Sc6Zn2CO (Fm-3m)

Sc6Zn2CO was derived from Sc3ZnO (Pm-3m) by replacing 50% of the O by C in an ordered pattern.

How was it computed?
Structure relaxed by r2SCAN in our DFT code. Relaxed separately: the hybrid HSE06 (our DFT code), PBEsol (our DFT code) and the machine-learned potential SevenNet-0.

Computing times, on virtual CPUs of a shared AMD EPYC server
Method | k-points | One run
r2SCAN (our DFT code) | 7×7×7 | 40 s on 1 CPU
PBEsol (our DFT code) | 7×7×7 | 24 s on 1 CPU
MS0 (VASP) | 7×7×7 | not given
HSE06 (our DFT code) | 7×7×7 | 63 s on 8 CPUs
HSEsol (our DFT code) | 7×7×7 | 53 s on 8 CPUs
SevenNet-0 | n/a | under 1 s on 1 CPU
One run is the wall time to compute the 10-atom cell from scratch, at fixed geometry with those k-points, plus any analysis of its bands, orbitals and charges, which differs between methods.

A machine-learned potential finds that this structure, once disturbed, distorts and gains at least 11 meV per atom. The formation energy's elemental references include diamond-cubic C.

Where are the atoms?
The crystal is cubic (Fm-3m). Its primitive cell in POSCAR format:
Sc6Zn2CO
1.0
4.4195 0 4.4195
0 4.4195 4.4195
0 -4.4195 4.4195
C O Sc Zn
1 1 6 2
Direct
0.5 0.25 0.75
0.5 0.75 0.25
0.0025 0.4988 0.9988
0.9975 0.0012 0.5012
0.5 0.0012 0.9988
0.5 0.4988 0.5012
0.5 0.0012 0.5012
0.5 0.4988 0.9988
0 0 0
0 0.5 0.5

What is known of its stability?
At 0 K, r2SCAN finds it unstable, with imaginary vibration at the zone centre (down to 74i cm⁻¹).

What does the calculation predict?
Property | r2SCAN | HSE06 | PBEsol | SevenNet-0
Formation energy (eV/atom) | −1.092 | −1.054 | −0.993 | −1.053
Volume per atom (Å³) | 17.26 | 17.36 | 16.86 | 17.23
Bulk modulus (GPa) | n/a | 103 | 104 | 96
Shear modulus (GPa) | n/a | 85 | 73 | 33
Debye temperature from elasticity (K) | n/a | 576 | 536 | 367

It has no band gap in r2SCAN. It has none in HSE06 or HSEsol either. r2SCAN in the program GPAW has no result, as it didn't converge within the allowed steps. MS2 in the program GPAW has no result, as it didn't converge within the allowed steps.